Crystal record: Ti3W2Zn (P4/mmm)

The starting structure is a calculated one from the Alexandria database (agm002383822).

How was it computed?
r2SCAN: meta-GGA DFT (our DFT code), gave the structure
HSE06: hybrid DFT (our DFT code), at the r2SCAN geometry
PBEsol: plane-wave DFT (our DFT code), relaxed for itself
PET-OMat-S: machine-learned potential, relaxed for itself

Computing times, on virtual CPUs of a shared AMD EPYC server
Method | k-points | One run
r2SCAN (our DFT code) | 12×12×4 | 39 s on 1 CPU
r2SCAN (VASP) | 12×12×4 | not given
PBEsol (our DFT code) | 12×12×4 | 26 s on 1 CPU
HLE17 (VASP) | 12×12×4 | not given
r2SCAN+SOC (our DFT code) | 12×12×4 | 79 s on 1 CPU
HSE06 (our DFT code) | 11×11×4 | 27 s on 6 CPUs
HSEsol (our DFT code) | 11×11×4 | 26 s on 6 CPUs
PET-OMat-S | n/a | under 1 s on 1 CPU
One run is the wall time to compute the 6-atom cell from scratch, at fixed geometry with those k-points, plus any analysis of its bands, orbitals and charges, which differs between methods.

HSE06 tends to make a metal's bands too wide and its moments too large, so a GGA is often nearer to measurement. The density of states is a broadened average over interpolated bands, and can be 20% or more from the value at the Fermi level itself.

What does the calculation predict?
Property | r2SCAN | HSE06 | PBEsol | PET-OMat-S
Formation energy (eV/atom) | −0.046 | n/a | −0.064 | −0.050
Volume per atom (Å³) | 15.83 | n/a | 15.46 | 16.04
Bulk modulus (GPa) | n/a | n/a | 163 | 139
Density of states at E_F (states/eV per atom) | 1.12 | 0.93 | 1.17 | n/a
Highest phonon at Γ (cm⁻¹) | n/a | n/a | 282 | 271

It has no band gap in r2SCAN, and the states at the Fermi level are mainly Ti d and W d. It has none in HSE06 or HSEsol either.

What is known of its stability?
At 0 K, PBEsol finds no imaginary vibration at the zone centre.

Where are the atoms?
The crystal is tetragonal, P4/mmm (No. 123), with a = 3.200 Å, c = 9.280 Å. Its sites are Ti 1a (0, 0, 0), 2g (0, 0, 0.327); Zn 1d (1/2, 1/2, 1/2); W 2h (1/2, 1/2, 0.171).